BaFe2V2O9 (Cmc21)

The starting structure is that of SrBi2Nb2O9 (Cmc21), with Bi replaced by Fe, Sr replaced by Ba, and Nb replaced by V.

VASP relaxed the atoms and the lattice in PBE+U, with PBE PAW potentials (O, V_pv, Fe_pv, Ba_sv_GW), a 520 eV cutoff, Gaussian smearing of 0.05 eV, U = 3.25 eV on V d, U = 5.3 eV on Fe d and 4×4×4 k-points along the computed cell's own vectors. r2SCAN was run once at that geometry, with no U, from the same starting spins. The spins are collinear and spin–orbit coupling is left out, so no moment has an orbital part. An atom's moment is the part within a sphere round it, so the atoms' moments needn't add up to the cell's. In a test, such moments on V to Ni lay typically 0.2 to 0.4 μB from measured ordered moments. In a test, a search of spin orders like the one below ended with antiparallel spins for three in four known antiferromagnets, and with parallel ones for seven in eight ferromagnets.

Computing times, on virtual CPUs of a shared Intel Xeon server
Method | k-points | Work | Runs | Total CPU time
PBE+U (VASP) | 4×4×4 | 1 cell of 28 atoms, relaxed | 9 | 11 h
r2SCAN (VASP) | 4×4×4 | 1 cell of 28 atoms, fixed geometry | 1 | 2.9 h
A total includes any relaxation, mostly from another method's geometry, and further runs for band edges, spin states, other properties or references, whose cells and meshes can differ.

The atoms moved far, or the cell changed much in shape, as it relaxed. So its bonds may not be those of the starting structure. The PBE+U formation energy is against the pure elements, each relaxed by the same method but with no U on V or Fe. It includes the fitted corrections of Wang et al. (2021) that the Materials Project uses: −0.687 eV for each O, −1.700 eV for each V and −2.256 eV for each Fe. In a test on known compounds, such values lay typically 0.05 eV per atom from measured enthalpies, and over 0.18 in one case of ten. It doesn't show whether the crystal is stable against other compounds.

The crystal is orthorhombic (Cmc21). Its 28-atom cell in POSCAR format:
BaFe2V2O9
1.0
0 5.9698 0
0 0 5.8315
12.1631 -2.9849 0
O V Fe Ba
18 4 4 2
Direct
0.4145 0.6136 0.8586
0.5855 0.1136 0.1414
0.4441 0.1136 0.8586
0.5559 0.6136 0.1414
0.9627 0.5902 0.8461
0.0373 0.0902 0.1539
0.8835 0.0902 0.8461
0.1165 0.5902 0.1539
0.6212 0.9739 0.4806
0.3788 0.4739 0.5194
0.2467 0.3386 0
0.7533 0.8386 0
0.1353 0.3313 0.7023
0.8647 0.8313 0.2977
0.5671 0.8313 0.7023
0.4329 0.3313 0.2977
0.1406 0.9739 0.5194
0.8594 0.4739 0.4806
0.6509 0.921 0.8437
0.1927 0.421 0.8437
0.8073 0.921 0.1563
0.3491 0.421 0.1563
0.1278 0.3039 0.5578
0.8722 0.8039 0.4422
0.4299 0.8039 0.5578
0.5701 0.3039 0.4422
0.2306 0.8876 0
0.7694 0.3876 0

Spin moments in μB, in the same order of atoms:
PBE+U: 0.01 −0.01 0.01 −0.01 0.01 −0.01 0.01 −0.01 −0.07 0.07 0.00 0.00 0.17 −0.17 0.17 −0.17 0.07 −0.07 0.06 0.06 −0.06 −0.06 4.19 −4.19 4.19 −4.19 0.00 0.00
r2SCAN: 0.02 −0.02 0.02 −0.02 0.02 −0.02 0.02 −0.02 −0.10 0.10 0.00 0.00 0.22 −0.22 0.22 −0.22 0.10 −0.10 0.05 0.05 −0.05 −0.05 3.95 −3.95 3.95 −3.95 0.00 0.00

Property | Method and value
Net spin moment of the 28-atom cell | PBE+U gives 0.00 μB, r2SCAN gives 0.00 μB
Formation energy | PBE+U gives −2.207 eV/atom
Volume | PBE+U gives 15.12 Å³ per atom

In PBE+U the state given has antiparallel spins that cancel, and a gap at the computed k-points. Its spins started with sizes of 5 μB on Fe. The crystal was first relaxed from a start with parallel spins, and two other patterns of signs were then tried at that geometry. The lower lay 114 meV per atom of Fe below the first state, so it was relaxed in its turn and is the one given. The first had parallel spins, with a net moment of 20.00 μB for this cell. An order that wasn't tried may lie lower. The relaxation kept the symmetry of the atoms and their starting spins. Any distortions of under 0.02 Å were then averaged out.